Computed properties of V4Ru4Ni5 (I4/m)

The starting structure is a calculated one from the Alexandria database (agm005711347).

Method
Structure relaxed by r2SCAN in our DFT code. Also run on that structure: the hybrid HSE06 (our DFT code). Relaxed separately: PBEsol (our DFT code) and the machine-learned potential PET-OMat-S.

Computing times, on virtual CPUs of a shared AMD EPYC server
Method | k-points | One run
r2SCAN (our DFT code) | 9×9×9 | 1.9 min on 2 CPUs
r2SCAN (VASP) | 9×9×9 | not given
PBEsol (our DFT code) | 9×9×9 | 2.2 min on 1 CPU
r2SCAN (our DFT code, second run) | 9×9×9 | 76 s on 2 CPUs
HSE06 (our DFT code) | 9×9×9 | 98 s on 16 CPUs
HISS (our DFT code) | 9×9×9 | 1.8 min on 16 CPUs
PET-OMat-S | n/a | under 1 s on 1 CPU
One run is the wall time to compute the 13-atom cell from scratch, at fixed geometry with those k-points, plus any analysis of its bands, orbitals and charges, which differs between methods.

The properties listed below are for a state with no moment on Ni. HSE06 tends to make a metal's bands too wide and its moments too large, so a GGA is often nearer to measurement. The density of states is a broadened average over interpolated bands, and can be 20% or more from the value at the Fermi level itself.

Properties
Property | r2SCAN | HSE06 | PBEsol | PET-OMat-S
Formation energy (eV/atom) | −0.153 | n/a | −0.149 | −0.141
Volume per atom (Å³) | 12.26 | n/a | 12.08 | 12.52
Bulk modulus (GPa) | n/a | n/a | 251 | 216
Density of states within 0.4 eV of E_F (states/eV per atom) | 0.89 | 0.58 | 0.99 | n/a
Shear modulus (GPa) | n/a | n/a | 98 | 85
Debye temperature from elasticity (K) | n/a | n/a | 467 | 437
Highest phonon at Γ (cm⁻¹) | n/a | n/a | 283 | 269

It has no band gap in r2SCAN, and the states at the Fermi level are mainly V d, Ni d and Ru d. It has none in HSE06 or HISS either.

Stability
At 0 K, PBEsol finds no imaginary vibration at the zone centre.

Structure
The crystal is tetragonal (I4/m). Its primitive cell in extended XYZ format, in Å:
13
Lattice="-4.605 4.605 1.8797 4.605 -4.605 1.8797 4.605 4.605 -1.8797" pbc="T T T"
V 2.106 1.265 0
V 2.499 3.34 1.88
V 1.265 7.104 0
V 3.341 -2.499 1.88
Ni 0 0 0
Ni 4.152 2.942 0
Ni 0.454 1.663 1.88
Ni 2.942 5.059 0
Ni 1.663 -0.454 1.88
Ru 5.746 0.932 0
Ru -1.141 3.673 1.88
Ru 0.932 3.464 0
Ru 3.673 1.141 1.88